Relaxed structures: Mo2IrRh

In Mo2IrRh, every Ir atom was replaced by Al, Ni or Pt. Each began in the structure of Mo2IrRh, and the atoms and the lattice relaxed within its symmetry.

Mo2IrRh (Cmmm), relaxed in PBEsol (our DFT code):
{"group": "Cmmm", "cell": {"a": 5.457, "b": 7.749, "c": 2.724}, "sites": [["Ir", "2d", 0, 0, 0.5], ["Mo", "4e", 0.25, 0.25, 0], ["Rh", "2c", 0, 0.5, 0.5]]}

Mo2IrRh (Cmmm), relaxed in LDA (VASP):
{"group": "Cmmm", "cell": {"a": 5.432, "b": 7.714, "c": 2.712}, "sites": [["Ir", "2d", 0, 0, 0.5], ["Mo", "4e", 0.25, 0.25, 0], ["Rh", "2c", 0, 0.5, 0.5]]}

Mo2IrRh (Cmmm), relaxed in SCAN (VASP):
{"group": "Cmmm", "cell": {"a": 5.458, "b": 7.73, "c": 2.725}, "sites": [["Ir", "2d", 0, 0, 0.5], ["Mo", "4e", 0.25, 0.25, 0], ["Rh", "2c", 0, 0.5, 0.5]]}

Mo2IrRh (Cmmm), relaxed in MS-PBEl (VASP):
{"group": "Cmmm", "cell": {"a": 5.473, "b": 7.765, "c": 2.733}, "sites": [["Ir", "2d", 0, 0, 0.5], ["Mo", "4e", 0.25, 0.25, 0], ["Rh", "2c", 0, 0.5, 0.5]]}

Mo2IrRh (Cmmm), relaxed in HISS (our DFT code):
{"group": "Cmmm", "cell": {"a": 5.428, "b": 7.716, "c": 2.721}, "sites": [["Ir", "2d", 0, 0, 0.5], ["Mo", "4e", 0.25, 0.25, 0], ["Rh", "2c", 0, 0.5, 0.5]]}

Mo2IrRh (Cmmm), relaxed in HSE06 (our DFT code):
{"group": "Cmmm", "cell": {"a": 5.448, "b": 7.734, "c": 2.73}, "sites": [["Ir", "2d", 0, 0, 0.5], ["Mo", "4e", 0.25, 0.25, 0], ["Rh", "2c", 0, 0.5, 0.5]]}

Mo2AlRh (Cmmm), relaxed in PBEsol (our DFT code):
{"group": "Cmmm", "cell": {"a": 5.05, "b": 8.502, "c": 2.709}, "sites": [["Al", "2d", 0, 0, 0.5], ["Mo", "4e", 0.25, 0.25, 0], ["Rh", "2c", 0, 0.5, 0.5]]}

Mo2AlRh (Cmmm), relaxed in LDA (VASP):
{"group": "Cmmm", "cell": {"a": 5.014, "b": 8.462, "c": 2.695}, "sites": [["Al", "2d", 0, 0, 0.5], ["Mo", "4e", 0.25, 0.25, 0], ["Rh", "2c", 0, 0.5, 0.5]]}

Mo2AlRh (Cmmm), relaxed in SCAN (VASP):
{"group": "Cmmm", "cell": {"a": 5.06, "b": 8.531, "c": 2.713}, "sites": [["Al", "2d", 0, 0, 0.5], ["Mo", "4e", 0.25, 0.25, 0], ["Rh", "2c", 0, 0.5, 0.5]]}

Mo2AlRh (Cmmm), relaxed in MS-PBEl (VASP):
{"group": "Cmmm", "cell": {"a": 5.096, "b": 8.534, "c": 2.716}, "sites": [["Al", "2d", 0, 0, 0.5], ["Mo", "4e", 0.25, 0.25, 0], ["Rh", "2c", 0, 0.5, 0.5]]}

Mo2AlRh (Cmmm), relaxed in HISS (our DFT code):
{"group": "Cmmm", "cell": {"a": 5.007, "b": 8.59, "c": 2.683}, "sites": [["Al", "2d", 0, 0, 0.5], ["Mo", "4e", 0.25, 0.25, 0], ["Rh", "2c", 0, 0.5, 0.5]]}

Mo2AlRh (Cmmm), relaxed in HSE06 (our DFT code):
{"group": "Cmmm", "cell": {"a": 5.016, "b": 8.599, "c": 2.698}, "sites": [["Al", "2d", 0, 0, 0.5], ["Mo", "4e", 0.25, 0.25, 0], ["Rh", "2c", 0, 0.5, 0.5]]}

Mo2NiRh (Cmmm), relaxed in PBEsol (our DFT code):
{"group": "Cmmm", "cell": {"a": 5.286, "b": 7.697, "c": 2.668}, "sites": [["Mo", "4e", 0.25, 0.25, 0], ["Ni", "2d", 0, 0, 0.5], ["Rh", "2c", 0, 0.5, 0.5]]}

Mo2NiRh (Cmmm), relaxed in LDA (VASP):
{"group": "Cmmm", "cell": {"a": 5.256, "b": 7.646, "c": 2.652}, "sites": [["Mo", "4e", 0.25, 0.25, 0], ["Ni", "2d", 0, 0, 0.5], ["Rh", "2c", 0, 0.5, 0.5]]}

Mo2NiRh (Cmmm), relaxed in SCAN (VASP):
{"group": "Cmmm", "cell": {"a": 5.293, "b": 7.713, "c": 2.679}, "sites": [["Mo", "4e", 0.25, 0.25, 0], ["Ni", "2d", 0, 0, 0.5], ["Rh", "2c", 0, 0.5, 0.5]]}

Mo2NiRh (Cmmm), relaxed in MS-PBEl (VASP):
{"group": "Cmmm", "cell": {"a": 5.3, "b": 7.743, "c": 2.68}, "sites": [["Mo", "4e", 0.25, 0.25, 0], ["Ni", "2d", 0, 0, 0.5], ["Rh", "2c", 0, 0.5, 0.5]]}

Mo2NiRh (Cmmm), relaxed in HISS (our DFT code):
{"group": "Cmmm", "cell": {"a": 5.247, "b": 7.68, "c": 2.667}, "sites": [["Mo", "4e", 0.25, 0.25, 0], ["Ni", "2d", 0, 0, 0.5], ["Rh", "2c", 0, 0.5, 0.5]]}

Mo2NiRh (Cmmm), relaxed in HSE06 (our DFT code):
{"group": "Cmmm", "cell": {"a": 5.265, "b": 7.716, "c": 2.672}, "sites": [["Mo", "4e", 0.25, 0.25, 0], ["Ni", "2d", 0, 0, 0.5], ["Rh", "2c", 0, 0.5, 0.5]]}

Mo2PtRh (Cmmm), relaxed in SCAN (VASP):
{"group": "Cmmm", "cell": {"a": 5.396, "b": 7.997, "c": 2.698}, "sites": [["Mo", "4e", 0.25, 0.25, 0], ["Pt", "2d", 0, 0, 0.5], ["Rh", "2c", 0, 0.5, 0.5]]}

Mo2PtRh (Cmmm), relaxed in MS-PBEl (VASP):
{"group": "Cmmm", "cell": {"a": 5.412, "b": 8.025, "c": 2.706}, "sites": [["Mo", "4e", 0.25, 0.25, 0], ["Pt", "2d", 0, 0, 0.5], ["Rh", "2c", 0, 0.5, 0.5]]}

Mo2PtRh (Cmmm), relaxed in HISS (our DFT code):
{"group": "Cmmm", "cell": {"a": 5.363, "b": 8.031, "c": 2.682}, "sites": [["Mo", "4e", 0.25, 0.25, 0], ["Pt", "2d", 0, 0, 0.5], ["Rh", "2c", 0, 0.5, 0.5]]}

Mo2PtRh (Cmmm), relaxed in HSE06 (our DFT code):
{"group": "Cmmm", "cell": {"a": 5.382, "b": 8.044, "c": 2.692}, "sites": [["Mo", "4e", 0.25, 0.25, 0], ["Pt", "2d", 0, 0, 0.5], ["Rh", "2c", 0, 0.5, 0.5]]}

Mo2AlRh (Cmmm), held on the lattice of Mo2IrRh, relaxed in r2SCAN (our DFT code):
{"group": "Cmmm", "cell": {"a": 5.487, "b": 7.784, "c": 2.739}, "sites": [["Al", "2d", 0, 0, 0.5], ["Mo", "4e", 0.25, 0.25, 0], ["Rh", "2c", 0, 0.5, 0.5]]}

Mo2AlRh (Cmmm), held on the lattice of Mo2IrRh, relaxed in PBEsol (our DFT code):
{"group": "Cmmm", "cell": {"a": 5.457, "b": 7.749, "c": 2.724}, "sites": [["Al", "2d", 0, 0, 0.5], ["Mo", "4e", 0.25, 0.25, 0], ["Rh", "2c", 0, 0.5, 0.5]]}

Mo2AlRh (Cmmm), held on the lattice of Mo2IrRh, relaxed in LDA (VASP):
{"group": "Cmmm", "cell": {"a": 5.433, "b": 7.714, "c": 2.712}, "sites": [["Al", "2d", 0, 0, 0.5], ["Mo", "4e", 0.25, 0.25, 0], ["Rh", "2c", 0, 0.5, 0.5]]}

Mo2AlRh (Cmmm), held on the lattice of Mo2IrRh, relaxed in SCAN (VASP):
{"group": "Cmmm", "cell": {"a": 5.458, "b": 7.731, "c": 2.725}, "sites": [["Al", "2d", 0, 0, 0.5], ["Mo", "4e", 0.25, 0.25, 0], ["Rh", "2c", 0, 0.5, 0.5]]}

Mo2AlRh (Cmmm), held on the lattice of Mo2IrRh, relaxed in MS-PBEl (VASP):
{"group": "Cmmm", "cell": {"a": 5.473, "b": 7.765, "c": 2.733}, "sites": [["Al", "2d", 0, 0, 0.5], ["Mo", "4e", 0.25, 0.25, 0], ["Rh", "2c", 0, 0.5, 0.5]]}

Mo2AlRh (Cmmm), held on the lattice of Mo2IrRh, relaxed in HISS (our DFT code):
{"group": "Cmmm", "cell": {"a": 5.428, "b": 7.717, "c": 2.721}, "sites": [["Al", "2d", 0, 0, 0.5], ["Mo", "4e", 0.25, 0.25, 0], ["Rh", "2c", 0, 0.5, 0.5]]}

Mo2AlRh (Cmmm), held on the lattice of Mo2IrRh, relaxed in HSE06 (our DFT code):
{"group": "Cmmm", "cell": {"a": 5.449, "b": 7.733, "c": 2.73}, "sites": [["Al", "2d", 0, 0, 0.5], ["Mo", "4e", 0.25, 0.25, 0], ["Rh", "2c", 0, 0.5, 0.5]]}
